Relaxed structures: IrSnSe

In IrSnSe, one Sn atom in 12 was replaced by P, As or In. All runs used one cell of 36 atoms, in which the atoms and the lattice relaxed.

P substituting for Sn in IrSnSe (P21/c), 1 in 12, relaxed in r2SCAN:
36
Lattice="-6.4368 6.3705 -0.0281 -2.4855 -6.3253 5.9283 3.867 6.3301 5.9732" pbc="T T T"
Sn -1.239 2.292 0.71
Ir -5.307 3.164 1.756
Se -3.021 4.026 1.846
Sn -6.462 5.489 2.239
Sn -2.44 0.913 3.683
Sn -2.525 7.233 3.682
Se -5.822 2.402 4.056
Se 0.439 2.404 4.119
Ir -3.432 3.31 4.229
Ir -3.674 9.575 4.157
Ir -6.556 0.07 4.716
Se -4.259 -0.81 4.814
Ir -0.154 0.057 4.779
Ir -0.326 6.17 4.814
Se 2.073 5.489 4.885
Se -4.292 5.572 4.861
Sn -1.27 -2.288 5.238
P -1.369 4.063 5.278
Sn -3.776 2.32 6.649
Sn -3.765 8.672 6.662
Se -0.775 0.841 7.026
Se -7.164 0.868 7.002
Ir -4.868 -0.005 7.09
Ir -4.906 6.349 7.119
Se -0.768 7.176 7.06
Ir 1.526 6.29 7.163
Ir -1.457 3.213 7.499
Ir -1.43 -3.199 7.759
Se -5.572 4.042 7.809
Se 0.887 3.995 7.844
Sn -2.599 -0.893 8.191
Sn -2.587 5.504 8.167
Sn 1.431 0.883 9.653
Se -2.02 2.304 9.92
Ir 0.298 3.206 10.119
Sn -3.815 4.054 11.128

P substituting for Sn in IrSnSe (P21/c), 1 in 12, relaxed in PBEsol:
36
Lattice="-6.4024 6.3379 -0.01 -2.4867 -6.291 5.887 3.829 6.297 5.9162" pbc="T T T"
Sn -1.236 2.275 0.698
Ir -5.269 3.139 1.769
Se -2.999 4.009 1.838
Sn -6.435 5.452 2.24
Sn -2.441 0.917 3.654
Sn -2.518 7.21 3.657
Se -5.805 2.39 4.051
Se 0.412 2.395 4.097
Ir -3.676 9.536 4.13
Ir -3.433 3.304 4.196
Ir -6.525 0.085 4.704
Ir -0.161 0.069 4.747
Se -4.246 -0.808 4.781
Se -4.276 5.543 4.827
Se 2.053 5.461 4.832
Ir -0.327 6.148 4.786
Sn -1.286 -2.266 5.196
P -1.374 4.045 5.245
Sn -3.767 2.303 6.608
Sn -3.753 8.613 6.62
Ir -4.867 -0.01 7.038
Se -0.791 0.839 6.983
Se -7.15 0.871 6.971
Se -0.791 7.144 7.012
Ir -4.906 6.304 7.07
Ir 1.489 6.25 7.09
Ir -1.449 3.184 7.469
Ir -1.437 -3.192 7.705
Se -5.557 4.024 7.757
Se 0.873 3.976 7.768
Sn -2.606 -0.894 8.133
Sn -2.594 5.464 8.117
Sn 1.398 0.889 9.57
Se -2.05 2.277 9.851
Ir 0.244 3.199 10.015
Sn -3.826 4.045 11.055

As substituting for Sn in IrSnSe (P21/c), 1 in 12, relaxed in r2SCAN:
36
Lattice="-6.4372 6.3683 -0.0319 -2.4961 -6.3373 5.9373 3.8852 6.3425 5.9837" pbc="T T T"
Sn -1.23 2.292 0.713
Ir -5.313 3.158 1.764
Se -3.029 4.021 1.847
Sn -6.469 5.485 2.239
Sn -2.46 0.895 3.685
Sn -2.515 7.244 3.681
Se -5.853 2.385 4.055
Se 0.466 2.388 4.107
Ir -3.509 3.272 4.201
Ir -3.66 9.585 4.161
Ir -6.569 0.057 4.723
Se -4.269 -0.824 4.83
Ir -0.158 0.061 4.783
Ir -0.258 6.282 4.779
Se 2.105 5.515 4.89
Se -4.293 5.562 4.859
Sn -1.276 -2.286 5.246
As -1.328 4.05 5.257
Sn -3.772 2.31 6.656
Sn -3.755 8.675 6.671
Se -0.763 0.836 7.044
Se -7.171 0.856 7.01
Ir -4.876 -0.018 7.104
Ir -4.894 6.344 7.125
Se -0.756 7.183 7.059
Ir 1.542 6.301 7.173
Ir -1.464 3.174 7.594
Ir -1.429 -3.2 7.764
Se -5.568 4.035 7.816
Se 0.887 4.001 7.86
Sn -2.585 -0.881 8.191
Sn -2.577 5.495 8.187
Sn 1.442 0.886 9.667
Se -2.008 2.317 9.959
Ir 0.317 3.211 10.146
Sn -3.819 4.059 11.156

As substituting for Sn in IrSnSe (P21/c), 1 in 12, relaxed in PBEsol:
36
Lattice="-6.4035 6.3366 -0.0142 -2.4984 -6.305 5.8963 3.8491 6.3112 5.9267" pbc="T T T"
Sn -1.226 2.274 0.704
Ir -5.279 3.133 1.77
Se -3.008 4.004 1.839
Sn -6.443 5.45 2.238
Sn -2.459 0.901 3.658
Sn -2.508 7.219 3.658
Se -5.84 2.372 4.046
Se 0.446 2.374 4.08
Ir -3.66 9.546 4.132
Ir -3.511 3.267 4.171
Ir -6.539 0.072 4.711
Se -4.255 -0.82 4.795
Ir -0.163 0.072 4.751
Se -4.277 5.532 4.825
Se 2.087 5.487 4.836
Ir -0.26 6.259 4.754
Sn -1.291 -2.265 5.203
As -1.337 4.037 5.227
Sn -3.762 2.292 6.615
Sn -3.745 8.617 6.626
Se -0.78 0.832 7.003
Se -7.158 0.857 6.979
Se -0.779 7.152 7.013
Ir -4.875 -0.025 7.054
Ir -4.894 6.299 7.075
Ir 1.505 6.262 7.1
Ir -1.458 3.147 7.568
Ir -1.434 -3.195 7.708
Se -5.551 4.016 7.763
Se 0.87 3.984 7.782
Sn -2.594 -0.886 8.135
Sn -2.585 5.458 8.136
Sn 1.41 0.892 9.583
Se -2.034 2.298 9.895
Ir 0.267 3.206 10.041
Sn -3.831 4.052 11.081

In substituting for Sn in IrSnSe (P21/c), 1 in 12, relaxed in r2SCAN:
36
Lattice="-6.4274 6.3789 -0.0271 -2.5414 -6.3933 5.9485 3.9094 6.3882 5.9648" pbc="T T T"
Sn -1.206 2.304 0.711
Ir -5.354 3.143 1.772
Se -3.033 4.019 1.881
Sn -6.49 5.483 2.234
Sn -2.476 0.896 3.684
Sn -2.453 7.266 3.685
Se -5.943 2.338 4.052
Se 0.517 2.356 4.079
Ir -3.668 3.211 4.125
Ir -3.606 9.607 4.125
Se -4.302 -0.842 4.839
Ir -6.609 0.027 4.756
Ir -0.166 0.039 4.775
Se -4.294 5.529 4.832
Ir -0.129 6.461 4.782
Se 2.135 5.546 4.851
Sn -1.319 -2.303 5.241
In -1.325 4.109 5.211
Sn -3.727 2.293 6.646
Sn -3.749 8.679 6.645
Se -7.19 0.818 7.033
Se -0.755 7.22 7.04
Ir -4.888 -0.05 7.114
Se -0.762 0.83 7.058
Ir -4.888 6.332 7.105
Ir 1.551 6.351 7.132
Ir -1.433 -3.246 7.751
Ir -1.448 3.134 7.788
Se -5.564 4.011 7.8
Se 0.834 4.027 7.804
Sn -2.585 -0.907 8.228
Sn -2.581 5.48 8.197
Sn 1.422 0.887 9.651
Se -2.022 2.367 10.031
Ir 0.286 3.236 10.115
Sn -3.85 4.076 11.177

In substituting for Sn in IrSnSe (P21/c), 1 in 12, relaxed in PBEsol:
36
Lattice="-6.3978 6.3457 -0.0158 -2.5395 -6.3596 5.9069 3.8806 6.3544 5.9118" pbc="T T T"
Sn -1.201 2.28 0.707
Ir -5.322 3.115 1.773
Se -3.018 4.001 1.863
Sn -6.464 5.444 2.228
Sn -2.466 0.903 3.66
Sn -2.447 7.239 3.661
Se -5.928 2.325 4.036
Se 0.498 2.346 4.055
Ir -3.665 3.207 4.096
Ir -3.607 9.569 4.094
Ir -6.576 0.039 4.735
Ir -0.163 0.05 4.744
Ir -0.13 6.437 4.748
Se -4.284 -0.839 4.802
Se -4.275 5.498 4.797
Se 2.122 5.513 4.805
Sn -1.323 -2.279 5.202
In -1.33 4.099 5.177
Sn -3.72 2.269 6.6
Sn -3.741 8.623 6.601
Se -7.175 0.816 6.997
Se -0.778 0.828 7.01
Se -0.769 7.183 6.993
Ir -4.889 -0.062 7.062
Ir -4.888 6.288 7.055
Ir 1.522 6.304 7.07
Ir -1.431 -3.241 7.699
Ir -1.444 3.106 7.73
Se -5.547 3.992 7.743
Se 0.824 4.008 7.738
Sn -2.585 5.44 8.137
Sn -2.591 -0.914 8.169
Sn 1.4 0.893 9.574
Se -2.035 2.353 9.965
Ir 0.258 3.231 10.029
Sn -3.852 4.066 11.096
